Computed properties of BaCaHf2O6 (I-42m)

This crystal was built from BaSrHf2O6 (I-42m; itself made from SrHfO3 by substitution) by replacing Sr by Ca.

Method
PBE: plane-wave DFT (VASP), gave the structure
SevenNet-0: machine-learned potential, relaxed for itself

Computing times, on virtual CPUs of a shared server
Method | k-points | One run
PBE (VASP) | 6×6×6 | 2.9 min on 1 CPU
SevenNet-0 | n/a | under 1 s on 1 CPU
One run is the wall time to compute the 10-atom cell from scratch, at fixed geometry with those k-points, plus any analysis of its bands, orbitals and charges, which differs between methods.

A machine-learned potential finds that this structure, once disturbed, distorts and gains at least 5 meV per atom. In PBE, the conduction edge lies off the points of symmetry and was only roughly located, which at times puts the electron mass 10% or more off.

Structure
Tetragonal, I-42m (No. 121), with a = 5.782 Å, c = 8.358 Å
O 8i (0.197, 0.197, 0.271), 4c (0, 1/2, 0)
Ca 2b (0, 0, 1/2)
Ba 2a (0, 0, 0)
Hf 4d (0, 1/2, 1/4)

Ca has 8 O at 2.50 to 2.89 Å.

Properties
Band gap (eV): PBE gives 4.07
Formation energy (eV/atom): PBE gives −3.350, SevenNet-0 gives −3.384
Volume per atom (Å³): PBE gives 13.97, SevenNet-0 gives 13.96
Harmonic-mean electron mass (m_e): PBE gives 0.899

In PBE the gap is nearly direct; the valence edge is mainly O p; the conduction edge is mainly Hf d.

Stability
At 0 K, SevenNet-0 finds it unstable, with imaginary vibration at the zone centre (down to 96i cm⁻¹).